La2CuAu3In4 (P-4m2)

This crystal was built from La2CuAu3Sn4 (P-4m2) by replacing Sn by In.

Method
The geometry is from r2SCAN (VASP, 500 eV cutoff) under symmetry constraints. Single-point runs followed with LDA (VASP). Values from PBEsol (Quantum ESPRESSO) and the machine-learned potential PET-MAD-S 1.6 follow a separate relaxation.

Computing times, on virtual CPUs of a shared AMD EPYC server
Method | k-points | One run
r2SCAN (VASP) | 7×7×3 | not given
r2SCAN (GPAW) | 7×7×3 | 15 min on 8 CPUs
PBEsol (Quantum ESPRESSO) | 7×7×3 | not given
LDA (VASP) | 7×7×3 | not given
SCAN+rVV10 (VASP) | 7×7×3 | not given
PET-MAD-S 1.6 | n/a | under 1 s on 1 CPU
One run is the wall time to compute the 10-atom cell from scratch, at fixed geometry with those k-points, plus any analysis of its bands, orbitals and charges, which differs between methods.

A machine-learned potential finds that this structure, once disturbed, distorts and gains at least 19 meV per atom. In a related crystal, the density of states at E_F still moved on a denser k-mesh. The density of states is a broadened average over interpolated bands, and can be 20% or more from the value at the Fermi level itself.

Structure
The crystal is tetragonal (P-4m2). Its primitive cell in POSCAR format:
La2CuAu3In4
1.0
0 -3.2501 3.2501
0 3.2501 3.2501
-11.1925 0 0
Cu In La Au
1 4 2 3
Direct
0 0 0
0.5 0.5 0.5
0 0 0.5
0 0.5 0.8783
0.5 0 0.1217
0 0.5 0.2395
0.5 0 0.7605
0.5 0.5 0
0 0.5 0.6403
0.5 0 0.3597

Stability
At 0 K, PET-MAD-S 1.6 finds it unstable, with imaginary vibration at the zone centre (down to 33i cm⁻¹).

Properties
Formation energy (eV/atom): r2SCAN gives −0.611, PBEsol gives −0.517, PET-MAD-S 1.6 gives −0.590
Volume per atom (Å³): r2SCAN gives 23.65, PBEsol gives 22.85, PET-MAD-S 1.6 gives 23.16
Density of states at E_F (states/eV per atom): r2SCAN gives 0.52, PBEsol gives 0.59, LDA gives 0.61

It has no band gap in r2SCAN.